Crystal record: Nb5Pt (C2/m)

This crystal was modelled from Ta5Pt (C2/m) by replacing Ta by Nb.

How was it computed?
Our DFT code relaxed the cell in r2SCAN, with our DFT code's soft PAW datasets, plane waves to 500 eV, Gaussian smearing of 0.1 eV. A copy was also relaxed with the hybrid HSE06 (our DFT code) and PBEsol (our DFT code).

Computing times, on virtual CPUs of a shared AMD EPYC server
Method | k-points | One run
r2SCAN (our DFT code) | 12×12×7 | 2.1 min on 1 CPU
PBEsol (our DFT code) | 12×12×7 | 74 s on 1 CPU
MS-PBEl (VASP) | 12×12×7 | not given
r2SCAN+SOC (our DFT code) | 12×12×7 | 85 s on 4 CPUs
HSE06 (our DFT code) | 10×10×6 | 60 s on 8 CPUs
One run is the wall time to compute the 6-atom cell from scratch, at fixed geometry with those k-points, plus any analysis of its bands, orbitals and charges, which differs between methods.

HSE06 tends to make a metal's bands too wide and its moments too large, so a GGA is often nearer to measurement. The density of states is a broadened average over interpolated bands, and can be 20% or more from the value at the Fermi level itself.

What does the calculation predict?
Property | Method and value
Formation energy (eV/atom) | r2SCAN gives −0.278, HSE06 gives −0.312, PBEsol gives −0.248
Volume per atom (Å³) | r2SCAN gives 17.51, HSE06 gives 17.31, PBEsol gives 17.08
Bulk modulus (GPa) | HSE06 gives 207, PBEsol gives 207
Density of states at E_F (states/eV per atom) | r2SCAN gives 0.75, HSE06 gives 0.57, PBEsol gives 0.81
Shear modulus (GPa) | HSE06 gives 66, PBEsol gives 66
Debye temperature from elasticity (K) | HSE06 gives 325, PBEsol gives 324

It has no band gap in r2SCAN, and the states at the Fermi level are mainly Nb d. It has none in HSE06 either. The machine-learned potential PET-MAD-S 1.6 disagrees on the shear modulus, giving 46 GPa.

What is known of its stability?
At 0 K, r2SCAN finds no imaginary vibration at the zone centre, though the machine-learned potential PET-MAD-S 1.6 finds it unstable, with imaginary vibration in a supercell of 48 atoms (down to 35i cm⁻¹).

Where are the atoms?
{"space_group": "C2/m (No. 12)", "abc_angstrom": [10.204, 3.382, 6.413], "angles": [90, 108.36, 90], "sites": [["Nb", "2a", 0, 0, 0], ["Nb", "4i", 0.3297, 0, 0.6674], ["Nb", "4i", 0.3367, 0, 0.1663], ["Pt", "2c", 0, 0, 0.5]]}